Computed properties of Rh4PbAs (R-3m)

Rh4PbAs was derived from Rh4SbAs (R-3m; itself made from Rh4AsP by substitution) by replacing Sb by Pb.

Structure relaxed by PBEsol in the program Quantum ESPRESSO. Also run on that structure: r2SCAN+rVV10 (VASP). Relaxed separately: the machine-learned potential PET-OMat-S.

Computing times, on virtual CPUs of a shared server
Method | k-points | One run
PBEsol (Quantum ESPRESSO) | 11×11×11 | 3.4 min on 8 CPUs
r2SCAN+rVV10 (VASP) | 11×11×11 | not given
PET-OMat-S | n/a | under 1 s on 1 CPU
One run is the wall time to compute the 6-atom cell from scratch, at fixed geometry with those k-points, plus any analysis of its bands, orbitals and charges, which differs between methods.

The density of states is a broadened average over interpolated bands, and can be 20% or more from the value at the Fermi level itself.

Formation energy (eV/atom): PBEsol gives −0.026, PET-OMat-S gives −0.054
Volume per atom (Å³): PBEsol gives 17.12, PET-OMat-S gives 17.84
Bulk modulus (GPa): PET-OMat-S gives 150
Density of states at E_F (states/eV per atom): PBEsol gives 0.63, r2SCAN+rVV10 gives 0.56

It has no band gap in PBEsol, and the states at the Fermi level are mainly Rh d.

At 0 K, PET-OMat-S finds no imaginary vibration in a supercell of 24 atoms.

data_Rh4PbAs
_symmetry_space_group_name_H-M 'R-3m'
_symmetry_Int_Tables_number 166
_cell_length_a 4.105
_cell_length_b 4.105
_cell_length_c 21.114
_cell_angle_alpha 90
_cell_angle_beta 90
_cell_angle_gamma 120
loop_
_atom_site_label
_atom_site_fract_x
_atom_site_fract_y
_atom_site_fract_z
As1 0 0 0.5
Rh1 0 0 0.3871
Rh2 0 0 0.1308
Pb1 0 0 0